Relaxed structures: KLiCrO4

Films of KLiCrO4 with (100) faces were cut to different thicknesses. Each has the bulk's composition, and bare surfaces. Indices refer to the conventional cell of the ordered crystal (I-4). The in-plane lattice was held at the bulk's, and all atoms relaxed.

KLiCrO4 (I-4), relaxed in r2SCAN:
{"group": "I-4", "cell": {"a": 5.538, "c": 7.938}, "sites": [["Cr", "2d", 0, 0.5, 0.75], ["K", "2a", 0, 0, 0], ["Li", "2b", 0, 0, 0.5], ["O", "8g", 0.0999, 0.2781, 0.6324]]}

KLiCrO4 (I-4), relaxed in r2SCAN+rVV10:
{"group": "I-4", "cell": {"a": 5.511, "c": 7.856}, "sites": [["Cr", "2d", 0, 0.5, 0.75], ["K", "2a", 0, 0, 0], ["Li", "2b", 0, 0, 0.5], ["O", "8g", 0.1026, 0.2777, 0.6317]]}

The (100) surface of KLiCrO4 (I-4), 5.5 Å film, relaxed in HSE06:
14
Lattice="8.0087 0 0 0 5.5532 0 0 0 18.212" pbc="T T F"
K 3.803 2.656 7.225
O 3.424 0.097 7.813
O 1.532 3.791 7.96
O 6.264 3.094 8.125
O 0.84 0.805 8.171
Li 0.168 2.568 8.4
Cr 1.989 5.263 8.485
Cr 5.993 3.066 9.727
Li 4.173 0.209 9.812
O 4.844 1.972 10.041
O 2.259 5.236 10.087
O 5.536 4.539 10.252
O 7.429 2.68 10.399
K 7.808 0.121 10.987

The (100) surface of KLiCrO4 (I-4), 5.5 Å film, relaxed in PBEsol:
14
Lattice="7.9825 0 0 0 5.5242 0 0 0 18.212" pbc="T T F"
K 3.815 2.621 7.273
O 3.425 0.101 7.833
O 1.547 3.712 7.941
O 6.249 3.144 8.09
O 0.794 0.76 8.22
Li 0.149 2.539 8.391
Cr 1.982 5.196 8.503
Cr 5.973 3.091 9.709
Li 4.14 0.224 9.821
O 4.785 2.003 9.992
O 2.258 5.142 10.122
O 5.538 4.574 10.271
O 7.416 2.661 10.379
K 7.806 0.141 10.939

The (100) surface of KLiCrO4 (I-4), 5.5 Å film, relaxed in r2SCAN:
14
Lattice="7.9382 0 0 0 5.5375 0 0 0 18.212" pbc="T T F"
K 3.808 2.624 7.213
O 3.384 0.093 7.82
O 1.548 3.689 7.981
O 6.241 3.153 8.083
O 0.753 0.709 8.251
Li 0.163 2.506 8.422
Cr 1.964 5.183 8.52
Cr 5.933 3.123 9.692
Li 4.132 0.263 9.79
O 4.722 2.06 9.961
O 2.272 5.153 10.129
O 5.517 4.618 10.231
O 7.353 2.676 10.392
K 7.777 0.145 10.999

The (100) surface of KLiCrO4 (I-4), 5.5 Å film, relaxed in r2SCAN+rVV10:
14
Lattice="7.8583 0 0 0 5.5097 0 0 0 18.212" pbc="T T F"
K 3.796 2.6 7.187
O 3.339 0.091 7.817
O 1.553 3.617 7.999
O 6.197 3.165 8.073
O 0.698 0.644 8.285
Li 0.16 2.455 8.437
Cr 1.939 5.12 8.535
Cr 5.868 3.145 9.677
Li 4.089 0.3 9.775
O 4.627 2.111 9.927
O 2.267 5.1 10.139
O 5.482 4.648 10.213
O 7.268 2.664 10.395
K 7.725 0.155 11.025

The (100) surface of KLiCrO4 (I-4), 8.3 Å film, relaxed in HSE06:
21
Lattice="8.0087 0 0 0 5.5532 0 0 0 20.9739" pbc="T T F"
O 3.255 0.251 6.822
O 1.088 4.298 7.098
K 3.811 2.742 7.64
Cr 2.014 5.448 7.772
Li 0.256 2.879 8
O 1.156 1.251 8.132
O 2.604 4.826 9.168
O 6.885 3.303 9.26
O 5.012 1.56 9.954
K 0.115 0 10.487
Li 3.849 0 10.487
Cr 5.942 2.777 10.487
O 5.012 3.993 11.02
O 6.885 2.251 11.714
O 2.604 0.727 11.806
O 1.156 4.303 12.842
Li 0.256 2.674 12.974
Cr 2.014 0.105 13.202
K 3.811 2.811 13.333
O 1.088 1.255 13.876
O 3.255 5.303 14.152

The (100) surface of KLiCrO4 (I-4), 8.3 Å film, relaxed in PBEsol:
21
Lattice="7.9825 0 0 0 5.5242 0 0 0 20.9739" pbc="T T F"
O 3.33 0.212 6.909
O 1.075 4.294 7.062
K 3.762 2.706 7.699
Cr 2.021 5.407 7.808
Li 0.263 2.889 8.006
O 1.197 1.281 8.16
O 2.531 4.73 9.23
O 6.864 3.309 9.255
O 4.97 1.538 9.937
K 0.116 0 10.487
Li 3.808 0 10.487
Cr 5.912 2.762 10.487
O 4.97 3.987 11.037
O 2.531 0.794 11.744
O 6.864 2.216 11.719
O 1.197 4.244 12.814
Li 0.263 2.635 12.968
Cr 2.021 0.118 13.166
K 3.762 2.818 13.275
O 1.075 1.23 13.912
O 3.33 5.312 14.065

The (100) surface of KLiCrO4 (I-4), 8.3 Å film, relaxed in r2SCAN:
21
Lattice="7.9382 0 0 0 5.5375 0 0 0 20.9739" pbc="T T F"
O 3.341 0.169 6.935
O 1.037 4.348 7.063
K 3.788 2.725 7.662
Cr 2.013 5.423 7.817
Li 0.287 2.912 8.021
O 1.236 1.31 8.162
O 6.812 3.297 9.248
O 2.482 4.724 9.238
O 4.927 1.537 9.952
K 0.061 0 10.487
Li 3.755 0 10.487
Cr 5.863 2.769 10.487
O 4.927 4 11.022
O 2.482 0.814 11.736
O 6.812 2.24 11.726
O 1.236 4.228 12.812
Li 0.287 2.626 12.953
Cr 2.013 0.115 13.157
K 3.788 2.812 13.312
O 1.037 1.19 13.91
O 3.341 5.368 14.039

The (100) surface of KLiCrO4 (I-4), 8.3 Å film, relaxed in r2SCAN+rVV10:
21
Lattice="7.8583 0 0 0 5.5097 0 0 0 20.9739" pbc="T T F"
O 3.374 0.115 7.035
O 1.021 4.344 7.046
K 3.787 2.698 7.673
Cr 1.999 5.374 7.855
Li 0.327 2.917 8.062
O 1.258 1.309 8.192
O 6.73 3.271 9.242
O 2.381 4.633 9.282
O 4.85 1.516 9.966
K 0.001 0 10.487
Li 3.663 0 10.487
Cr 5.784 2.755 10.487
O 4.85 3.994 11.008
O 2.381 0.877 11.692
O 6.73 2.239 11.732
O 1.258 4.2 12.782
Li 0.327 2.593 12.912
Cr 1.999 0.136 13.118
K 3.787 2.812 13.301
O 1.021 1.166 13.928
O 3.374 5.395 13.939

The (100) surface of KLiCrO4 (I-4), 11.0 Å film, relaxed in HSE06:
28
Lattice="8.0087 0 0 0 5.5532 0 0 0 23.7359" pbc="T T F"
K 3.826 2.709 7.279
O 3.13 0.145 7.475
O 1.521 3.712 8.127
O 0.658 0.678 8.374
Cr 1.951 5.253 8.481
Li 0.185 2.489 8.597
O 6.167 2.782 8.566
O 2.48 5.31 10.022
Cr 6.062 2.784 10.181
O 5.222 1.506 10.708
O 7.606 2.718 10.739
O 5.346 4.13 10.719
Li 4.096 5.547 10.966
K 7.811 5.53 11.028
K 3.806 2.8 12.708
Li 0.092 2.783 12.77
O 3.601 0.059 12.996
O 1.218 1.271 13.027
O 1.342 4.2 13.016
Cr 2.058 5.545 13.555
O 6.484 3.02 13.714
Li 4.189 0.287 15.139
O 2.163 5.548 15.17
Cr 5.955 3.077 15.255
O 4.662 2.098 15.362
O 5.526 4.617 15.609
O 7.135 2.632 16.261
K 7.83 0.068 16.457

The (100) surface of KLiCrO4 (I-4), 11.0 Å film, relaxed in PBEsol:
28
Lattice="7.9825 0 0 0 5.5242 0 0 0 23.7359" pbc="T T F"
K 3.819 2.667 7.337
O 3.15 0.142 7.58
O 1.537 3.623 8.137
O 0.621 0.619 8.453
Li 0.179 2.442 8.642
O 6.148 2.747 8.55
Cr 1.94 5.171 8.557
O 2.436 5.185 10.129
Cr 6.051 2.765 10.183
O 5.193 1.487 10.732
O 7.618 2.692 10.728
O 5.34 4.132 10.72
Li 4.072 5.512 11.004
K 7.773 5.489 11.065
Li 0.081 2.774 12.732
K 3.782 2.798 12.671
O 3.627 0.07 13.007
O 1.202 1.275 13.004
O 1.349 4.154 13.016
O 6.427 3.101 13.606
Cr 2.06 5.521 13.553
Li 4.171 0.32 15.093
O 2.157 0.015 15.186
Cr 5.932 3.115 15.179
O 4.612 2.143 15.283
O 5.528 4.663 15.599
O 7.141 2.62 16.155
K 7.81 0.095 16.399

The (100) surface of KLiCrO4 (I-4), 11.0 Å film, relaxed in r2SCAN:
28
Lattice="7.9382 0 0 0 5.5375 0 0 0 23.7359" pbc="T T F"
K 3.816 2.641 7.324
O 3.171 0.098 7.7
O 1.547 3.594 8.185
O 0.624 0.569 8.494
O 6.152 2.71 8.532
Cr 1.935 5.134 8.633
Li 0.208 2.397 8.673
Cr 6.017 2.753 10.158
O 2.38 5.136 10.219
O 5.158 1.478 10.707
O 7.57 2.694 10.735
O 5.285 4.121 10.653
Li 4.049 5.515 11.003
K 7.655 5.491 11.137
K 3.686 2.815 12.598
Li 0.08 2.791 12.733
O 3.601 0.074 13.001
O 1.189 1.291 13.029
O 1.316 4.185 13.083
O 6.349 3.17 13.517
Cr 2.048 0.015 13.578
Li 4.177 0.372 15.063
Cr 5.904 3.172 15.103
O 2.183 0.059 15.203
O 4.593 2.199 15.242
O 5.516 4.712 15.551
O 7.14 2.671 16.036
K 7.785 0.128 16.412

The (100) surface of KLiCrO4 (I-4), 11.0 Å film, relaxed in r2SCAN+rVV10:
28
Lattice="7.8583 0 0 0 5.5097 0 0 0 23.7359" pbc="T T F"
K 3.807 2.431 7.41
O 3.186 5.454 7.971
O 1.567 3.378 8.254
O 6.161 2.567 8.503
O 0.609 0.354 8.686
Li 0.243 2.191 8.754
Cr 1.918 4.887 8.818
Cr 5.965 2.698 10.118
O 2.308 4.798 10.417
O 5.236 4.099 10.506
O 5.05 1.467 10.685
O 7.49 2.63 10.759
Li 3.993 5.455 10.982
K 7.475 5.408 11.29
K 3.546 2.856 12.446
Li 0.064 2.81 12.754
O 3.561 0.125 12.977
O 1.12 1.288 13.051
O 1.307 4.165 13.23
O 6.237 3.467 13.319
Cr 2.036 0.057 13.618
Cr 5.847 3.377 14.918
Li 4.172 0.564 14.982
O 4.539 2.401 15.05
O 2.232 0.188 15.232
O 5.496 4.887 15.482
O 7.115 2.81 15.765
K 7.736 0.324 16.325

The (100) surface of KLiCrO4 (I-4), 13.8 Å film, relaxed in HSE06:
35
Lattice="8.0087 0 0 0 5.5532 0 0 0 26.4978" pbc="T T F"
O 3.41 0.16 6.925
O 1.183 4.291 7.092
K 3.833 2.736 7.552
Cr 2.094 5.434 7.801
Li 0.337 2.876 7.976
O 1.26 1.272 8.051
O 6.974 3.201 9.232
O 2.56 4.849 9.254
O 4.909 1.658 9.894
K 0.02 0.025 10.423
Cr 5.943 2.789 10.433
Li 3.889 0.022 10.489
O 5.128 4.104 10.918
O 6.772 2.198 11.7
O 2.846 0.569 12.049
O 0.975 4.342 12.693
Cr 1.909 0 13.249
K 4.045 2.777 13.249
Li 7.907 2.777 13.249
O 0.975 1.211 13.805
O 2.846 4.985 14.449
O 6.772 3.356 14.797
O 5.128 1.449 15.579
Li 3.889 5.531 16.009
Cr 5.943 2.764 16.065
K 0.02 5.528 16.075
O 4.909 3.895 16.603
O 2.56 0.704 17.244
O 6.974 2.352 17.266
O 1.26 4.281 18.447
Li 0.337 2.677 18.522
Cr 2.094 0.12 18.696
K 3.833 2.817 18.946
O 1.183 1.262 19.406
O 3.41 5.393 19.573

The (100) surface of KLiCrO4 (I-4), 13.8 Å film, relaxed in PBEsol:
35
Lattice="7.9825 0 0 0 5.5242 0 0 0 26.4978" pbc="T T F"
O 3.338 0.315 6.962
O 1.352 4.059 7.087
K 3.861 2.773 7.61
Cr 2.051 5.353 7.824
Li 0.302 2.781 7.951
O 0.977 1.063 8.064
O 6.964 3.235 9.224
O 2.578 4.839 9.302
O 4.871 1.688 9.898
K 0.023 0.022 10.446
Cr 5.94 2.807 10.448
Li 3.897 0.06 10.509
O 5.141 4.138 10.973
O 6.786 2.176 11.707
O 2.865 0.61 12.053
O 0.977 4.314 12.657
Cr 1.919 0 13.249
K 4.074 2.762 13.249
Li 7.905 2.762 13.249
O 0.977 1.21 13.841
O 2.865 4.914 14.445
O 6.786 3.348 14.79
O 5.141 1.386 15.525
Li 3.897 5.464 15.989
Cr 5.94 2.718 16.05
K 0.023 5.502 16.052
O 4.871 3.837 16.6
O 2.578 0.685 17.196
O 6.964 2.289 17.274
O 0.977 4.461 18.434
Li 0.302 2.743 18.547
Cr 2.051 0.171 18.674
K 3.861 2.752 18.888
O 1.352 1.466 19.411
O 3.338 5.209 19.536

The (100) surface of KLiCrO4 (I-4), 13.8 Å film, relaxed in r2SCAN:
35
Lattice="7.9382 0 0 0 5.5375 0 0 0 26.4978" pbc="T T F"
O 3.527 0.052 7.062
O 1.196 4.284 7.088
K 3.828 2.687 7.524
Cr 2.134 5.376 7.868
Li 0.419 2.878 8.049
O 1.366 1.289 8.079
O 6.975 3.125 9.297
O 2.48 4.748 9.349
O 4.766 1.714 9.895
K 7.905 0.05 10.421
Li 3.824 0.046 10.512
Cr 5.863 2.789 10.468
O 5.124 4.175 10.927
O 6.608 2.139 11.775
O 2.775 0.598 12.049
O 0.892 4.326 12.664
Cr 1.832 0 13.249
K 3.996 2.769 13.249
Li 7.774 2.769 13.249
O 0.892 1.212 13.834
O 2.775 4.94 14.449
O 6.608 3.399 14.723
O 5.124 1.362 15.571
Cr 5.863 2.748 16.03
Li 3.824 5.492 15.986
K 7.905 5.488 16.077
O 4.766 3.823 16.603
O 2.48 0.79 17.148
O 6.975 2.412 17.201
Li 0.419 2.66 18.449
O 1.366 4.248 18.419
Cr 2.134 0.161 18.63
K 3.828 2.851 18.974
O 1.196 1.253 19.41
O 3.527 5.485 19.436

The (100) surface of KLiCrO4 (I-4), 13.8 Å film, relaxed in r2SCAN+rVV10:
35
Lattice="7.8583 0 0 0 5.5097 0 0 0 26.4978" pbc="T T F"
O 1.175 4.308 7.112
O 3.563 0.004 7.152
K 3.86 2.661 7.525
Cr 2.144 5.345 7.926
O 1.436 1.314 8.143
Li 0.495 2.904 8.154
O 6.915 3.086 9.343
O 2.427 4.673 9.402
O 4.664 1.738 9.922
K 7.79 0.07 10.425
Li 3.764 0.054 10.54
Cr 5.783 2.782 10.504
O 5.085 4.19 10.961
O 6.494 2.102 11.812
O 2.711 0.613 12.055
O 0.834 4.304 12.646
Cr 1.77 0 13.249
K 3.918 2.755 13.249
Li 7.661 2.755 13.249
O 0.834 1.205 13.851
O 2.711 4.896 14.443
O 6.494 3.408 14.686
O 5.085 1.32 15.537
Cr 5.783 2.728 15.994
Li 3.764 5.456 15.958
K 7.79 5.44 16.073
O 4.664 3.772 16.576
O 2.427 0.837 17.095
O 6.915 2.424 17.155
Li 0.495 2.606 18.344
O 1.436 4.196 18.354
Cr 2.144 0.165 18.572
K 3.86 2.849 18.973
O 3.563 5.505 19.345
O 1.175 1.202 19.386
